Relaxed structures: Nb2W3C2N3

In Nb2W3C2N3, one C atom in 8 (site 2 of 2) was replaced by O or P. All runs used one cell of 40 atoms, in which the atoms and the lattice relaxed.

O substituting for C (site 2 of 2) in Nb2W3C2N3 (P3m1), 1 in 8, relaxed in PBEsol (VASP):
{"group": "P3m1", "cell": {"a": 5.816, "c": 14.273}, "sites": [["C", "1a", 0, 0, 0.3934], ["C", "3d", 0.0006, 0.5003, 0.3939], ["C", "3d", 0.5001, 0.0001, 0.608], ["N", "1a", 0, 0, 0.2009], ["N", "1a", 0, 0, 0.7993], ["N", "1a", 0, 0, 0.9973], ["N", "3d", 0.001, 0.5005, 0.996], ["N", "3d", 0.0012, 0.5006, 0.803], ["N", "3d", 0.5001, 0.0001, 0.2006], ["Nb", "1c", "2/3", "1/3", 0.0993], ["Nb", "1c", "2/3", "1/3", 0.5005], ["Nb", "3d", 0.1665, 0.3329, 0.0989], ["Nb", "3d", 0.1672, 0.3344, 0.4992], ["O", "1a", 0, 0, 0.6028], ["W", "1c", "2/3", "1/3", 0.2994], ["W", "1c", "2/3", "1/3", 0.7018], ["W", "1c", "2/3", "1/3", 0.9013], ["W", "3d", 0.1663, 0.3325, 0.8999], ["W", "3d", 0.1666, 0.3332, 0.2992], ["W", "3d", 0.1711, 0.3422, 0.7027]]}

P substituting for C (site 2 of 2) in Nb2W3C2N3 (P3m1), 1 in 8, relaxed in PBEsol (VASP):
{"group": "P3m1", "cell": {"a": 5.858, "c": 14.363}, "sites": [["C", "1a", 0, 0, 0.3907], ["C", "3d", 0.0026, 0.5013, 0.6098], ["C", "3d", 0.5015, 0.003, 0.39], ["N", "1a", 0, 0, 0.1988], ["N", "1a", 0, 0, 0.8074], ["N", "1a", 0, 0, 0.998], ["N", "3d", 0.0009, 0.5005, 0.9968], ["N", "3d", 0.5, 0, 0.1989], ["N", "3d", 0.5019, 0.0038, 0.8063], ["Nb", "1c", "2/3", "1/3", 0.0986], ["Nb", "1c", "2/3", "1/3", 0.4997], ["Nb", "3d", 0.1665, 0.3331, 0.0986], ["Nb", "3d", 0.1728, 0.3456, 0.4946], ["P", "1a", 0, 0, 0.6032], ["W", "1c", "2/3", "1/3", 0.2968], ["W", "1c", "2/3", "1/3", 0.7023], ["W", "1c", "2/3", "1/3", 0.9024], ["W", "3d", 0.1661, 0.3323, 0.2969], ["W", "3d", 0.1665, 0.333, 0.902], ["W", "3d", 0.1742, 0.3484, 0.7068]]}
